Relaxed structures: BaSnO3

In BaSnO3, one O atom in 24 was replaced by F or Cl. All runs used one cell of 40 atoms, in which the atoms and the lattice relaxed.

BaSnO3 (Pm-3m), relaxed in LDA (VASP):
{"group": "Pm-3m", "cell": {"a": 4.089}, "sites": [["Ba", "1b", 0.5, 0.5, 0.5], ["O", "3d", 0, 0, 0.5], ["Sn", "1a", 0, 0, 0]]}

BaSnO3 (Pm-3m), relaxed in PBE (CP2K):
{"group": "Pm-3m", "cell": {"a": 4.224}, "sites": [["Ba", "1b", 0.5, 0.5, 0.5], ["O", "3d", 0, 0, 0.5], ["Sn", "1a", 0, 0, 0]]}

F substituting for O in BaSnO3 (Pm-3m), 1 in 24, relaxed in LDA (VASP):
{"group": "P4/mmm", "cell": {"a": 8.211, "c": 8.285}, "sites": [["Ba", "4j", 0.2538, 0.2538, 0], ["Ba", "4k", 0.2539, 0.2539, 0.5], ["F", "1a", 0, 0, 0], ["O", "1b", 0, 0, 0.5], ["O", "1c", 0.5, 0.5, 0], ["O", "1d", 0.5, 0.5, 0.5], ["O", "2e", 0, 0.5, 0.5], ["O", "2f", 0, 0.5, 0], ["O", "8s", 0, 0.2475, 0.2425], ["O", "8t", 0.25, 0.5, 0.2515], ["Sn", "2g", 0, 0, 0.2607], ["Sn", "2h", 0.5, 0.5, 0.2503], ["Sn", "4i", 0, 0.5, 0.2491]]}

F substituting for O in BaSnO3 (Pm-3m), 1 in 24, relaxed in PBE (CP2K):
{"group": "P4/mmm", "cell": {"a": 8.471, "c": 8.563}, "sites": [["Ba", "4j", 0.2531, 0.2531, 0], ["Ba", "4k", 0.2544, 0.2544, 0.5], ["F", "1a", 0, 0, 0], ["O", "1b", 0, 0, 0.5], ["O", "1c", 0.5, 0.5, 0], ["O", "1d", 0.5, 0.5, 0.5], ["O", "2e", 0, 0.5, 0.5], ["O", "2f", 0, 0.5, 0], ["O", "8s", 0, 0.2467, 0.2426], ["O", "8t", 0.2499, 0.5, 0.2515], ["Sn", "2g", 0, 0, 0.263], ["Sn", "2h", 0.5, 0.5, 0.25], ["Sn", "4i", 0, 0.5, 0.2491]]}

Cl substituting for O in BaSnO3 (Pm-3m), 1 in 24, relaxed in LDA (VASP):
40
Lattice="5.8024 -0.0201 -5.8024 -0.0142 8.239 0.0142 5.9768 0 5.9768" pbc="T T T"
O 7.242 4.252 -4.253
O 4.509 8.216 -4.158
Ba 5.828 2.069 -2.84
Sn 8.792 4.108 -2.797
Ba 5.786 6.112 -2.797
O 2.932 6.16 -2.836
Sn 8.93 0.003 -2.621
O 8.933 6.176 -2.63
O 4.447 4.056 -1.458
O 7.147 8.216 -1.52
O 1.52 4.116 -1.38
O 7.391 4.111 -1.292
O 4.223 0.032 -1.234
O 9.968 0.206 -1.002
Ba 3.059 5.985 -0.07
Sn 11.586 0.003 0.036
Ba 2.994 2.167 -0.005
O 11.595 6.176 0.032
Sn 5.887 -0.01 0.106
O 0.097 2.059 0.099
O 5.913 2.054 0.133
Sn 5.897 4.104 0.096
O 5.825 6.16 0.056
Ba 8.757 2.157 0.209
Sn 11.763 4.108 0.174
Ba 8.787 6.117 0.178
Cl 1.661 8.072 1.328
O 7.518 8.174 1.447
O 4.369 4.116 1.468
O 10.258 4.111 1.575
O 7.32 4.155 1.646
O 4.654 0.009 1.793
O 2.889 2.059 2.892
Ba 5.959 2.111 3.007
Ba 5.954 6.119 3.011
Sn 8.86 -0.01 3.079
O 8.833 2.054 3.053
Sn 8.87 4.104 3.068
O 7.173 0.009 4.312
O 4.538 3.974 4.427

Cl substituting for O in BaSnO3 (Pm-3m), 1 in 24, relaxed in PBE (CP2K):
40
Lattice="5.9969 -0.0249 -5.9969 -0.0176 8.5018 0.0176 6.1839 0 6.1839" pbc="T T T"
O 7.474 4.428 -4.381
O 4.665 8.475 -4.297
Ba 6.026 2.126 -2.933
Sn 9.09 4.234 -2.882
Ba 5.971 6.304 -2.879
O 3.05 6.354 -2.907
Sn 9.242 0.005 -2.695
O 9.275 6.377 -2.664
O 7.389 8.475 -1.573
O 4.599 4.164 -1.507
O 1.582 4.246 -1.411
O 4.364 0.055 -1.272
O 7.652 4.24 -1.316
O 10.332 0.266 -1.056
Ba 3.167 6.168 -0.075
Sn 11.972 0.005 0.034
Ba 3.085 2.224 0.007
O 5.999 6.354 0.043
O 11.94 6.377 0.001
Sn 6.092 -0.012 0.113
O 0.139 2.119 0.145
Sn 6.097 4.23 0.105
O 6.138 2.118 0.166
Ba 9.048 2.228 0.228
Sn 12.158 4.234 0.186
Ba 9.086 6.306 0.19
Cl 1.715 8.282 1.377
O 4.503 4.246 1.511
O 7.779 8.407 1.497
O 10.592 4.24 1.625
O 7.564 4.304 1.712
O 4.818 0.012 1.871
O 2.947 2.119 2.954
O 9.111 2.118 3.138
Ba 6.169 2.173 3.107
Ba 6.157 6.317 3.119
Sn 9.163 -0.012 3.184
Sn 9.171 4.23 3.179
O 7.405 0.012 4.458
O 4.701 4.052 4.576
